Tetragonal La2RhPt3Pb4 from first principles

This crystal was derived from La2RhPt3Si4 (P-4m2) by replacing Si by Pb.

How was it computed?
r2SCAN: meta-GGA DFT (VASP), gave the structure
PBEsol: plane-wave DFT (VASP), relaxed for itself
PET-OMAD-S: machine-learned potential, relaxed for itself
BEEF-vdW: plane-wave DFT (VASP), at the r2SCAN geometry

Computing times, on virtual CPUs of a shared Intel Xeon server
Method | k-points | One run
r2SCAN (VASP) | 7×7×3 | not given
r2SCAN (GPAW) | 7×7×3 | 15 min on 8 CPUs
PBEsol (VASP) | 7×7×3 | not given
BEEF-vdW (VASP) | 7×7×3 | not given
r2SCAN+rVV10 (VASP) | 7×7×3 | not given
PET-OMAD-S | n/a | under 1 s on 1 CPU
One run is the wall time to compute the 10-atom cell from scratch, at fixed geometry with those k-points, plus any analysis of its bands, orbitals and charges, which differs between methods.

A machine-learned potential finds that this structure, once disturbed, distorts and gains at least 62 meV per atom. BEEF-vdW is a GGA with nonlocal correlation for dispersion forces, fitted with surface chemistry in mind. The density of states is a broadened average over interpolated bands, and can be 20% or more from the value at the Fermi level itself.

What does the calculation predict?
Property | Method and value
Formation energy (eV/atom) | r2SCAN gives −0.616, PBEsol gives −0.484, PET-OMAD-S gives −0.462
Volume per atom (Å³) | r2SCAN gives 24.21, PBEsol gives 23.57, PET-OMAD-S gives 23.60
Density of states at E_F (states/eV per atom) | r2SCAN gives 0.62, PBEsol gives 0.68, BEEF-vdW gives 0.69

It has no band gap in r2SCAN. With 9×9×4 k-points in place of 7×7×3, r2SCAN gives a density of states at E_F of 0.69 states/eV per atom.

What is known of its stability?
At 0 K, PET-OMAD-S finds it unstable, with imaginary vibration at the zone centre (down to 40i cm⁻¹).

Where are the atoms?
The crystal is tetragonal (P-4m2). Its primitive cell in POSCAR format:
La2RhPt3Pb4
1.0
4.664 0 0
0 4.664 0
0 0 11.1305
Pb Rh La Pt
4 1 2 3
Direct
0.5 0.5 0.5
0 0 0.5
0 0.5 0.8764
0.5 0 0.1236
0 0 0
0 0.5 0.2371
0.5 0 0.7629
0.5 0.5 0
0 0.5 0.6377
0.5 0 0.3623